Relaxed structures: Fe2NiAl3

In Fe2NiAl3, one Al atom in 12 (next to 6 Al, 4 Fe and 4 Ni) was replaced by Zn, Ga or Sn. All runs used one cell of 24 atoms, in which the atoms and the lattice relaxed.

Fe2NiAl3 (P4/mmm), spin-polarized, relaxed in PBEsol:
{"group": "P4/mmm", "cell": {"a": 2.862, "c": 8.449}, "sites": [["Al", "1d", 0.5, 0.5, 0.5], ["Al", "2h", 0.5, 0.5, 0.1719], ["Fe", "2g", 0, 0, 0.3327], ["Ni", "1a", 0, 0, 0]]}

Zn substituting for Al (next to 6 Al, 4 Fe and 4 Ni) in Fe2NiAl3 (P4/mmm), 1 in 12, spin-polarized, relaxed in PBEsol:
{"group": "I4mm", "cell": {"a": 5.723, "c": 16.909}, "sites": [["Al", "2a", 0, 0, 0.0005], ["Al", "2a", 0, 0, 0.1647], ["Al", "2a", 0, 0, 0.5006], ["Al", "2a", 0, 0, 0.6642], ["Al", "2a", 0, 0, 0.8363], ["Al", "4b", 0, 0.5, 0.0006], ["Al", "4b", 0, 0.5, 0.1641], ["Al", "4b", 0, 0.5, 0.3355], ["Fe", "8c", 0.2493, 0.2493, 0.4168], ["Fe", "8c", 0.2497, 0.2497, 0.0836], ["Ni", "8c", 0.2479, 0.2479, 0.7498], ["Zn", "2a", 0, 0, 0.3328]]}

Ga substituting for Al (next to 6 Al, 4 Fe and 4 Ni) in Fe2NiAl3 (P4/mmm), 1 in 12, spin-polarized, relaxed in PBEsol:
{"group": "I4mm", "cell": {"a": 5.726, "c": 16.899}, "sites": [["Al", "2a", 0, 0, 0.1636], ["Al", "2a", 0, 0, 0.501], ["Al", "2a", 0, 0, 0.6644], ["Al", "2a", 0, 0, 0.8363], ["Al", "2a", 0, 0, 0.9998], ["Al", "4b", 0, 0.5, 0], ["Al", "4b", 0, 0.5, 0.1639], ["Al", "4b", 0, 0.5, 0.3359], ["Fe", "8c", 0.249, 0.249, 0.4162], ["Fe", "8c", 0.2499, 0.2499, 0.0837], ["Ga", "2a", 0, 0, 0.3353], ["Ni", "8c", 0.2497, 0.2497, 0.7501]]}

Sn substituting for Al (next to 6 Al, 4 Fe and 4 Ni) in Fe2NiAl3 (P4/mmm), 1 in 12, spin-polarized, relaxed in PBEsol:
{"group": "I4mm", "cell": {"a": 5.775, "c": 17.001}, "sites": [["Al", "2a", 0, 0, 0.0012], ["Al", "2a", 0, 0, 0.1621], ["Al", "2a", 0, 0, 0.5023], ["Al", "2a", 0, 0, 0.6617], ["Al", "2a", 0, 0, 0.8375], ["Al", "4b", 0, 0.5, 0.0007], ["Al", "4b", 0, 0.5, 0.1633], ["Al", "4b", 0, 0.5, 0.3369], ["Fe", "8c", 0.2469, 0.2469, 0.918], ["Fe", "8c", 0.2496, 0.2496, 0.0838], ["Ni", "8c", 0.2409, 0.2409, 0.7482], ["Sn", "2a", 0, 0, 0.3331]]}
